Trigonal AuAgZn6 from first principles

AuAgZn6 was modelled from AuAgTl6 (R-3m; itself made from AgGa3 by substitution) by replacing Tl by Zn.

VASP relaxed the cell in PBE, with PBE PAW potentials (Zn, Ag, Au), a 450 eV cutoff, Gaussian smearing of 0.1 eV. A copy was also relaxed with the machine-learned potential PET-OMAD-S.

Computing times, on virtual CPUs of a shared server
Method | k-points | One run
PBE (VASP) | 8×8×8 | 4.7 min on 1 CPU
PET-OMAD-S | n/a | under 1 s on 1 CPU
One run is the wall time to compute the 8-atom cell from scratch, at fixed geometry with those k-points, plus any analysis of its bands, orbitals and charges, which differs between methods.

A machine-learned potential finds that this structure, once disturbed, distorts and gains at least 54 meV per atom. The density of states is a broadened average over interpolated bands, and can be 20% or more from the value at the Fermi level itself. In a related crystal, the density of states at E_F still moved on a denser k-mesh.

The crystal is trigonal (R-3m). Its primitive cell in extended XYZ format, in Å:
8
Lattice="2.2227 3.8498 0 -2.2227 3.8498 0 0 -2.5665 7.2976" pbc="T T T"
Ag 0 0 0
Au 0 2.567 3.649
Zn 0 2.567 0.937
Zn 0 0 2.75
Zn 0 5.133 1.766
Zn 0 5.133 4.547
Zn 0 2.567 6.361
Zn 0 0 5.531

Property | Method and value
Formation energy (eV/atom) | PBE gives −0.027, PET-OMAD-S gives −0.071
Volume per atom (Å³) | PBE gives 15.61, PET-OMAD-S gives 14.60
Density of states at E_F (states/eV per atom) | PBE gives 0.22

It has no band gap in PBE.

At 0 K, PET-OMAD-S finds almost no stiffness against one strain.